Relaxed structures: Zn4Se3Te

In Zn4Se3Te, a fraction x of the Zn atoms was replaced by Mg. Every composition used one cell of 8 atoms with 4 of these sites, and the atoms and the lattice relaxed.

Zn4Se3Te (Cm), relaxed in HSE06 (our DFT code):
{"group": "Cm", "cell": {"a": 15.237, "b": 4.109, "c": 7.106, "beta": 117.78}, "sites": [["Se", "2a", 0.1871, 0.5, 0.3527], ["Se", "2a", 0.4342, 0, 0.7674], ["Se", "2a", 0.4413, 0.5, 0.2733], ["Te", "2a", 0.1866, 0, 0.8554], ["Zn", "2a", 0.0005, 0.5, 0.1644], ["Zn", "2a", 0.2503, 0, 0.5719], ["Zn", "2a", 0.2581, 0.5, 0.1043], ["Zn", "2a", 0.4919, 0.5, 0.6606]]}

Zn4Se3Te (Cm), relaxed in PBEsol+D3 (SIESTA):
{"group": "Cm", "cell": {"a": 15.018, "b": 4.06, "c": 7.014, "beta": 117.74}, "sites": [["Se", "2a", 0.1869, 0.5, 0.3526], ["Se", "2a", 0.4333, 0, 0.7663], ["Se", "2a", 0.4432, 0.5, 0.2746], ["Te", "2a", 0.1864, 0, 0.8566], ["Zn", "2a", 0.0004, 0.5, 0.1624], ["Zn", "2a", 0.249, 0, 0.5708], ["Zn", "2a", 0.2596, 0.5, 0.1061], ["Zn", "2a", 0.4912, 0.5, 0.6607]]}

MgZn3Se3Te (Cm), relaxed in PBEsol (our DFT code):
{"group": "Cm", "cell": {"a": 15.196, "b": 4.124, "c": 7.129, "beta": 117.87}, "sites": [["Mg", "2a", 0.0136, 0, 0.6818], ["Se", "2a", 0.0565, 0, 0.375], ["Se", "2a", 0.0707, 0.5, 0.915], ["Se", "2a", 0.3108, 0, 0.9749], ["Te", "2a", 0.3098, 0.5, 0.4831], ["Zn", "2a", 0.2387, 0, 0.5832], ["Zn", "2a", 0.2529, 0.5, 0.0791], ["Zn", "2a", 0.497, 0, 0.158]]}

MgZn3Se3Te (Cm), relaxed in r2SCAN (our DFT code):
{"group": "Cm", "cell": {"a": 15.293, "b": 4.147, "c": 7.163, "beta": 117.84}, "sites": [["Mg", "2a", 0.4871, 0.5, 0.3184], ["Se", "2a", 0.1888, 0.5, 0.0245], ["Se", "2a", 0.4299, 0, 0.0873], ["Se", "2a", 0.4431, 0.5, 0.6225], ["Te", "2a", 0.1901, 0, 0.5175], ["Zn", "2a", 0.0024, 0.5, 0.841], ["Zn", "2a", 0.2477, 0, 0.9222], ["Zn", "2a", 0.2609, 0.5, 0.4165]]}

MgZn3Se3Te (Cm), relaxed in PBEsol+D3 (SIESTA):
{"group": "Cm", "cell": {"a": 15.146, "b": 4.132, "c": 7.127, "beta": 117.94}, "sites": [["Mg", "2a", 0.4861, 0.5, 0.6545], ["Se", "2a", 0.1893, 0.5, 0.354], ["Se", "2a", 0.4292, 0, 0.7707], ["Se", "2a", 0.4456, 0.5, 0.2651], ["Te", "2a", 0.1893, 0, 0.8651], ["Zn", "2a", 0.0024, 0.5, 0.1606], ["Zn", "2a", 0.2455, 0, 0.5726], ["Zn", "2a", 0.2625, 0.5, 0.1074]]}

Mg2Zn2Se3Te (Cm), relaxed in HSE06 (our DFT code):
{"group": "Cm", "cell": {"a": 15.523, "b": 4.199, "c": 7.297, "beta": 117.66}, "sites": [["Mg", "2a", 0.0135, 0, 0.6826], ["Mg", "2a", 0.2383, 0, 0.5855], ["Se", "2a", 0.0522, 0, 0.3726], ["Se", "2a", 0.0704, 0.5, 0.9128], ["Se", "2a", 0.3122, 0, 0.983], ["Te", "2a", 0.3147, 0.5, 0.4771], ["Zn", "2a", 0.2521, 0.5, 0.0785], ["Zn", "2a", 0.4966, 0, 0.1579]]}

Mg2Zn2Se3Te (Cm), relaxed in PBEsol (our DFT code):
{"group": "Cm", "cell": {"a": 15.382, "b": 4.159, "c": 7.245, "beta": 117.48}, "sites": [["Mg", "2a", 0.2632, 0.5, 0.4153], ["Mg", "2a", 0.4852, 0.5, 0.3161], ["Se", "2a", 0.1877, 0.5, 0.0158], ["Se", "2a", 0.428, 0, 0.083], ["Se", "2a", 0.4499, 0.5, 0.6327], ["Te", "2a", 0.1846, 0, 0.5231], ["Zn", "2a", 0.0043, 0.5, 0.8442], ["Zn", "2a", 0.2471, 0, 0.9198]]}

Mg2Zn2Se3Te (Cm), relaxed in r2SCAN (our DFT code):
{"group": "Cm", "cell": {"a": 15.48, "b": 4.184, "c": 7.269, "beta": 117.59}, "sites": [["Mg", "2a", 0.2625, 0.5, 0.4149], ["Mg", "2a", 0.4862, 0.5, 0.317], ["Se", "2a", 0.1876, 0.5, 0.0163], ["Se", "2a", 0.4288, 0, 0.0857], ["Se", "2a", 0.4485, 0.5, 0.6295], ["Te", "2a", 0.1851, 0, 0.5227], ["Zn", "2a", 0.0038, 0.5, 0.8433], ["Zn", "2a", 0.2475, 0, 0.9206]]}

Mg2Zn2Se3Te (Cm), relaxed in PBEsol+D3 (SIESTA):
{"group": "Cm", "cell": {"a": 15.36, "b": 4.168, "c": 7.236, "beta": 117.75}, "sites": [["Mg", "2a", 0.2641, 0.5, 0.4186], ["Mg", "2a", 0.4842, 0.5, 0.3143], ["Se", "2a", 0.1889, 0.5, 0.0191], ["Se", "2a", 0.4279, 0, 0.0843], ["Se", "2a", 0.4512, 0.5, 0.6325], ["Te", "2a", 0.1838, 0, 0.5182], ["Zn", "2a", 0.0046, 0.5, 0.8462], ["Zn", "2a", 0.2452, 0, 0.9168]]}

Mg3ZnSe3Te (Cm), relaxed in PBEsol (our DFT code):
{"group": "Cm", "cell": {"a": 15.628, "b": 4.223, "c": 7.347, "beta": 118.01}, "sites": [["Mg", "2a", 0.0043, 0.5, 0.1662], ["Mg", "2a", 0.2594, 0.5, 0.1061], ["Mg", "2a", 0.4843, 0.5, 0.651], ["Se", "2a", 0.1944, 0.5, 0.3697], ["Se", "2a", 0.4288, 0, 0.765], ["Se", "2a", 0.4441, 0.5, 0.271], ["Te", "2a", 0.1842, 0, 0.8434], ["Zn", "2a", 0.2504, 0, 0.5775]]}

Mg3ZnSe3Te (Cm), relaxed in r2SCAN (our DFT code):
{"group": "Cm", "cell": {"a": 15.688, "b": 4.241, "c": 7.365, "beta": 117.95}, "sites": [["Mg", "2a", 0.0035, 0.5, 0.166], ["Mg", "2a", 0.2594, 0.5, 0.1064], ["Mg", "2a", 0.4853, 0.5, 0.6522], ["Se", "2a", 0.1933, 0.5, 0.3671], ["Se", "2a", 0.4295, 0, 0.7649], ["Se", "2a", 0.4437, 0.5, 0.2714], ["Te", "2a", 0.1848, 0, 0.845], ["Zn", "2a", 0.2505, 0, 0.5771]]}

Mg3ZnSe3Te (Cm), relaxed in PBEsol+D3 (SIESTA):
{"group": "Cm", "cell": {"a": 15.544, "b": 4.228, "c": 7.338, "beta": 118.01}, "sites": [["Mg", "2a", 0.0041, 0.5, 0.1651], ["Mg", "2a", 0.2601, 0.5, 0.1054], ["Mg", "2a", 0.4835, 0.5, 0.6508], ["Se", "2a", 0.1944, 0.5, 0.3677], ["Se", "2a", 0.4295, 0, 0.7658], ["Se", "2a", 0.4456, 0.5, 0.2722], ["Te", "2a", 0.1838, 0, 0.8463], ["Zn", "2a", 0.249, 0, 0.5766]]}

Mg4Se3Te (Cm), relaxed in HSE06 (our DFT code):
{"group": "Cm", "cell": {"a": 15.805, "b": 4.317, "c": 7.466, "beta": 118.07}, "sites": [["Mg", "2a", 0.2493, 0, 0.5691], ["Mg", "2a", 0.2589, 0.5, 0.107], ["Mg", "2a", 0.489, 0.5, 0.6578], ["Mg", "2a", 0.4995, 0, 0.1627], ["Se", "2a", 0.1878, 0.5, 0.3538], ["Se", "2a", 0.4346, 0, 0.7682], ["Se", "2a", 0.4437, 0.5, 0.2753], ["Te", "2a", 0.1871, 0, 0.8562]]}

Mg4Se3Te (Cm), relaxed in PBEsol+D3 (SIESTA):
{"group": "Cm", "cell": {"a": 15.6, "b": 4.317, "c": 7.439, "beta": 118.15}, "sites": [["Mg", "2a", 0.2467, 0, 0.5679], ["Mg", "2a", 0.2601, 0.5, 0.1082], ["Mg", "2a", 0.4878, 0.5, 0.6569], ["Mg", "2a", 0.4986, 0, 0.1589], ["Se", "2a", 0.1884, 0.5, 0.3549], ["Se", "2a", 0.4341, 0, 0.7664], ["Se", "2a", 0.4468, 0.5, 0.2769], ["Te", "2a", 0.1876, 0, 0.8599]]}
